Ga4NbO8 (C2/m)

The starting structure is a calculated one, made by putting other elements into a structure from the Materials Project or the Crystallography Open Database and relaxing it with the learned potential PET-OMat.

How was it computed?
The geometry is from r2SCAN (VASP, 520 eV cutoff) under symmetry constraints. Values from the machine-learned potential SevenNet-0 follow a separate relaxation.

Computing times, on virtual CPUs of a shared Intel Xeon server
Method | k-points | One run
r2SCAN (VASP) | 11×11×11 | not given
SevenNet-0 | n/a | under 1 s on 1 CPU
PBEsol+DMFT (w2dynamics) | 12×12×12 | 17 min on 16 CPUs
One run is the wall time to compute the 13-atom cell from scratch, at fixed geometry with those k-points, plus any analysis of its bands, orbitals and charges, which differs between methods. DMFT's k-points and times are for primitive cells, which can have fewer atoms, and one run covers its bands and all the iterations of its loop.

The density of states is a broadened average over interpolated bands, and can be 20% or more from the value at the Fermi level itself.

Where are the atoms?
The crystal is monoclinic (C2/m). Its primitive cell in extended XYZ format, in Å:
13
Lattice="0 -3.0024 0 -6.2346 1.5012 0.0393 -0.6017 1.5012 -8.014" pbc="T T T"
O -3.096 -1.501 -2.563
O -3.741 1.501 -5.411
O -5.985 0 -6.185
O -0.851 0 -1.79
O -5.475 0 -3.62
O -1.361 0 -4.355
O -1.888 0 -7.297
O -4.949 0 -0.677
Ga -1.191 -1.501 -2.973
Ga -5.645 1.501 -5.001
Ga -2.729 0 -5.673
Ga -4.107 0 -2.302
Nb 0 0 0

What does the calculation predict?
Method | Formation energy (eV/atom) | Volume per atom (Å³) | Bulk modulus (GPa) | Density of states within 0.4 eV of E_F (states/eV per atom)
r2SCAN | −2.256 | 11.54 | n/a | 0.14
SevenNet-0 | −2.006 | 12.03 | 131 | n/a

It has no band gap in r2SCAN, and the states at the Fermi level are mainly Nb d. Dynamical mean-field theory (PBEsol+DMFT in w2dynamics; U = 3.1 eV and J = 0.48 eV on Nb d; a static U of 8 eV on O p) describes the paramagnet at 600 K. Such results depend on U and J, and some true Mott insulators stay metals. The paramagnet is a Fermi liquid. It has a mass enhancement of 1.2 and no large unscreened d moment.

What is known of its stability?
At 0 K, SevenNet-0 finds it unstable, with imaginary vibration in a supercell of 26 atoms (down to 120i cm⁻¹).